Relaxed structures: KMgH9C2O10

One point defect at a time was put into KMgH9C2O10: O vacancy (site 4 of 5); H interstitial; O interstitial. The perfect cell has 46 atoms. Its lattice was held, and the atoms relaxed.

KMgH9C2O10 (P-1), relaxed in PBEsol:
{"group": "P-1", "cell": {"a": 5.258, "b": 6.633, "c": 7.047, "alpha": 115.09, "beta": 91.09, "gamma": 106.76}, "sites": [["C", "2i", 0.3681, 0.7006, 0.2056], ["H", "1c", 0, 0.5, 0], ["H", "2i", 0.0034, 0.669, 0.4214], ["H", "2i", 0.2054, 0.2027, 0.6009], ["H", "2i", 0.3638, 0.74, 0.8734], ["H", "2i", 0.4279, 0.9154, 0.7607], ["K", "1a", 0, 0, 0], ["Mg", "1h", 0.5, 0.5, 0.5], ["O", "2i", 0.142, 0.2718, 0.5133], ["O", "2i", 0.1981, 0.6716, 0.0483], ["O", "2i", 0.2851, 0.5813, 0.3078], ["O", "2i", 0.3955, 0.1525, 0.7531], ["O", "2i", 0.4685, 0.7801, 0.7697]]}

A neutral O vacancy (site 4 of 5) in KMgH9C2O10 (P-1), 46-atom cell, relaxed in PBEsol:
45
Lattice="3.3183 6.365 -0.0119 2.0729 -3.2002 -6.2834 -5.1238 3.1202 -6.3172" pbc="T T T"
O -1.508 4.534 -11.093
O -2.73 2.683 -10.693
H -0.471 3.743 -10.131
H 0.868 2.852 -9.966
O -0.012 3.039 -9.556
Mg -1.466 1.555 -9.478
O 0.47 6.364 -9.249
H -0.434 6.514 -8.865
H 0.954 5.733 -8.645
O -0.218 0.345 -8.309
H 2.63 3.463 -7.859
O -2.171 2.465 -7.758
O 3.02 2.552 -7.776
H -2.648 3.351 -7.819
C -0.53 -0.715 -7.687
C -2.344 5.67 -7.596
H -2.669 1.877 -7.123
H 2.52 1.998 -7.089
O 0.294 -0.968 -6.642
O -1.534 5.351 -6.61
H 0.949 -0.143 -6.413
H -0.796 6.349 -6.285
K 0.087 3.089 -6.106
O 1.824 0.958 -6.025
O -0.131 7.247 -6.008
H -2.338 4.381 -5.547
H 2.944 4.404 -5.505
C 2.626 0.637 -5.047
C 0.695 6.935 -5.015
O -2.843 3.807 -4.894
H -2.372 2.925 -4.802
H 2.982 2.924 -4.798
O 2.494 3.809 -4.839
O -1.699 1.398 -4.727
O 0.495 5.839 -4.398
H -0.591 0.599 -3.76
H 0.762 -0.267 -3.662
O -0.124 -0.12 -3.231
O 0.31 3.254 -3.064
Mg 1.751 4.749 -3.147
H -0.575 3.407 -2.643
H 0.779 2.542 -2.512
O 2.998 3.642 -1.913
O 1.827 1.747 -1.563
K -0.009 -0.001 -0.07

A neutral H interstitial in KMgH9C2O10 (P-1), 46-atom cell, spin-polarized, relaxed in PBEsol:
47
Lattice="3.3183 6.365 -0.0119 2.0729 -3.2002 -6.2834 -5.1238 3.1202 -6.3172" pbc="T T T"
K -3.046 -0.01 -12.483
O -1.536 4.51 -11.094
O -2.695 2.607 -10.752
H -0.49 3.736 -10.094
H 0.849 2.852 -9.949
Mg -1.481 1.522 -9.478
O -0.034 3.03 -9.529
O 0.395 6.39 -9.421
H -0.492 6.546 -8.997
H 0.867 5.686 -8.865
O -0.251 0.454 -8.202
O 1.926 4.903 -7.899
O -2.288 2.466 -7.818
H -2.765 3.353 -7.844
H 2.647 3.412 -7.823
O 3.158 2.55 -7.745
C -0.453 -0.651 -7.584
C -2.365 5.659 -7.6
H -2.739 1.88 -7.146
H 2.661 1.93 -7.139
O 0.357 -0.97 -6.604
K 0.134 3.119 -6.595
O -1.526 5.346 -6.637
H 1.185 -0.014 -6.35
H -0.791 6.35 -6.305
O 1.925 0.832 -6.138
O -0.139 7.25 -6.011
H -2.261 4.381 -5.521
H 2.9 4.398 -5.538
C 2.674 0.56 -5.078
C 0.672 6.944 -5.001
O -2.74 3.804 -4.851
O 2.407 3.813 -4.887
H -2.27 2.916 -4.794
H 2.884 2.934 -4.821
O -1.7 1.386 -4.733
O 0.441 5.871 -4.355
H 0.8 1.929 -4.257
H -0.566 0.563 -3.8
H 0.762 -0.325 -3.696
O -0.123 -0.176 -3.277
Mg 1.73 4.746 -3.158
O 0.241 3.353 -2.873
H -0.685 3.5 -2.541
H 0.684 2.628 -2.315
O 2.99 3.588 -1.977
O 1.756 1.769 -1.483
